Relaxed structures: AgHgIn6

Biaxial strain was applied to AgHgIn6 in the (0001) plane. Positive strain is tensile. The atoms and the rest of the lattice relaxed, so that the only stress is the imposed one.

AgHgIn6 (P-6m2), -0.5% biaxial strain in the (0001) plane, relaxed in PBEsol (Quantum ESPRESSO):
{"group": "P-6m2", "cell": {"a": 6.497, "c": 5.207}, "sites": [["Ag", "1b", 0, 0, 0.5], ["Hg", "1c", "1/3", "2/3", 0], ["In", "3j", 0.3251, 0.1625, 0], ["In", "3k", 0.0015, 0.5007, 0.5]]}

AgHgIn6 (P-6m2), -1% biaxial strain in the (0001) plane, relaxed in PBEsol (Quantum ESPRESSO):
{"group": "P-6m2", "cell": {"a": 6.464, "c": 5.231}, "sites": [["Ag", "1b", 0, 0, 0.5], ["Hg", "1c", "1/3", "2/3", 0], ["In", "3j", 0.3253, 0.1627, 0], ["In", "3k", 0.0016, 0.5008, 0.5]]}

AgHgIn6 (P-6m2), -1.5% biaxial strain in the (0001) plane, relaxed in PBEsol (Quantum ESPRESSO):
{"group": "P-6m2", "cell": {"a": 6.431, "c": 5.258}, "sites": [["Ag", "1b", 0, 0, 0.5], ["Hg", "1c", "1/3", "2/3", 0], ["In", "3j", 0.3256, 0.1628, 0], ["In", "3k", 0.0017, 0.5008, 0.5]]}

AgHgIn6 (P-6m2), -1.5% biaxial strain in the (0001) plane, other dimensions held, relaxed in PBEsol (Quantum ESPRESSO):
{"group": "P-6m2", "cell": {"a": 6.431, "c": 5.182}, "sites": [["Ag", "1b", 0, 0, 0.5], ["Hg", "1c", "1/3", "2/3", 0], ["In", "3j", 0.3255, 0.1627, 0], ["In", "3k", 0.0015, 0.5007, 0.5]]}
